Computed properties of MgHg2Se2S (P1)

MgHg2Se2S was derived from MgHg2S3 (Imm2) by rearranging the Mg and Hg atoms into a pattern of space group Cm, then replacing 66.7% of the S by Se in an ordered pattern.

The geometry is from r2SCAN (our DFT code, 500 eV cutoff). Values from the hybrid HSE06 (VASP) and PBEsol (our DFT code) follow a separate relaxation.

Computing times, on virtual CPUs of a shared AMD EPYC server
Method | k-points | One run
r2SCAN (our DFT code) | 4×4×4 | 3.2 min on 1 CPU
PBEsol (our DFT code) | 4×4×4 | 2.4 min on 1 CPU
r2SCAN+rVV10+SOC (our DFT code) | 4×4×4 | 85 s on 8 CPUs
B3PW91 (VASP) | 2×2×2 | not given
HSE06 (VASP) | 2×2×2 | not given
One run is the wall time to compute the 12-atom cell from scratch, at fixed geometry with those k-points, plus any analysis of its bands, orbitals and charges, which differs between methods. Semilocal runs correct the energies, forces and stresses of B3PW91 (VASP) and HSE06 (VASP) for a coarse k-mesh, and a single run's time leaves them out.

Spin-orbit coupling is left out of the properties listed below, though the crystal holds Hg. The formation energy's elemental references include the S8 molecule. The HSE06 k-mesh is coarse, which can put its gap about 0.05 eV off.

Property | Method and value
Band gap (eV) | r2SCAN gives 0.49, HSE06 gives 1.01, PBEsol gives 0.08
Formation energy (eV/atom) | r2SCAN gives −0.664, HSE06 gives −0.664, PBEsol gives −0.554
Volume per atom (Å³) | r2SCAN gives 27.16, HSE06 gives 27.17, PBEsol gives 26.66
Bulk modulus (GPa) | r2SCAN gives 52, PBEsol gives 52

In r2SCAN the gap is direct in this ordered cell. The hybrid B3PW91 in the program VASP disagrees on the band gap, giving 1.32 eV.

At 0 K, PBEsol finds no imaginary vibration at the zone centre.

The crystal is triclinic (P1). Its primitive cell in POSCAR format:
MgHg2Se2S
1.0
-4.2622 -0.0157 -6.0173
-4.2317 -0.0157 5.9957
2.1081 6.3953 3.0086
Mg Hg Se S
2 4 4 2
Direct
0.0006 0.0062 0.9867
0.6772 0.9896 0.348
0.4924 0.4968 0.005
0.1572 0.4995 0.315
0.3265 0.9933 0.6668
0.8463 0.5105 0.6784
0.6401 0.8823 0.012
0.4562 0.3788 0.6639
0.2923 0.884 0.3185
0.7895 0.3624 0.3403
0.1185 0.3626 0.9947
0.9548 0.8822 0.6708